Computed properties of HfSnTiN3 (P3m1)

HfSnTiN3 was modelled from HfZrTiN3 (P3m1; itself made from HfN by substitution) by replacing Zr by Sn.

Method
Structure relaxed by PBE in the program VASP. Relaxed separately: the machine-learned potential MACE-MPA-0.

Computing times, on virtual CPUs of a shared server
Method | k-points | One run
PBE (VASP) | 14×14×5 | 1.7 min on 1 CPU
r2SCAN (VASP) | 14×14×5 | 3.3 min on 1 CPU
MACE-MPA-0 | n/a | under 1 s on 1 CPU
One run is the wall time to compute the 6-atom cell from scratch, at fixed geometry with those k-points, plus any analysis of its bands, orbitals and charges, which differs between methods.

An atom moved by 0.8 Å as the cell relaxed, so its bonds may not be those that it was built with. The cell's proportions changed by 22% as it relaxed. A machine-learned potential finds that this structure, once disturbed, distorts and gains at least 90 meV per atom. The plasma energy is the unscreened one, from the bands' slopes on the Fermi surface, which was sampled on a fine grid of its own, and not on the k-mesh. It is not the plasmon's energy, which is shifted by transitions between bands. Among metals that have been measured, Drude fits to optical data mostly come within 10% of such values for simple and noble metals. They are up to about 40% lower for transition metals and their compounds, and lower still for strongly correlated ones. The mean over directions is a root mean square, and can be far from the value in any one direction: here the values in the basal plane and along c differ by a factor of up to 8.9. In so anisotropic a metal, the value for the direction that conducts least is rough, and can be off twofold or more. Spin-orbit coupling can matter with Hf: in tests on metals with 5d elements, it lowered the plasma energy by 5% typically and 17% at most. The product ρλ of resistivity and mean free path follows from the Fermi surface alone, which was sampled on a fine grid of its own, and not on the k-mesh. It assumes one mean free path λ for all electrons, and gives neither ρ nor λ by itself. The smaller it is, the less resistivity a thin film's or wire's surfaces add. As a guide to real films it is rough: among metals that have been measured, fits to resistivity against thickness match it for some, and are larger for most, at times tenfold. The mean over directions is a harmonic one, and can be far from the value in any one direction: here the values in the basal plane and along c differ more than tenfold. Spin-orbit coupling can matter with Hf: in tests on W and Pt, it raised ρλ by 10 to 25%.

Structure
data_HfSnTiN3
_symmetry_space_group_name_H-M 'P3m1'
_symmetry_Int_Tables_number 156
_cell_length_a 3.166
_cell_length_b 3.166
_cell_length_c 9.412
_cell_angle_alpha 90
_cell_angle_beta 90
_cell_angle_gamma 120
loop_
_atom_site_label
_atom_site_fract_x
_atom_site_fract_y
_atom_site_fract_z
N1 0.3333 0.6667 0.7577
N2 0 0 0.5034
N3 0.6667 0.3333 0.2692
Ti1 0.3333 0.6667 0.3511
Sn1 0 0 0.9771
Hf1 0.6667 0.3333 0.6415

Properties
Formation energy (eV/atom): PBE gives −1.011, MACE-MPA-0 gives −1.022
Volume per atom (Å³): PBE gives 13.62, MACE-MPA-0 gives 13.42
Drude plasma energy (mean over directions), in eV: PBE gives 3.75
Resistivity times mean free path, ρλ (mean over directions), in 10⁻¹⁶ Ω m²: PBE gives 31.5

It has no band gap in PBE. Local-orbital LDA in the program SIESTA disagrees on the formation energy, giving −1.549 eV/atom.

Stability
At 0 K, MACE-MPA-0 finds it unstable, with imaginary vibration at the zone centre (down to 56i cm⁻¹).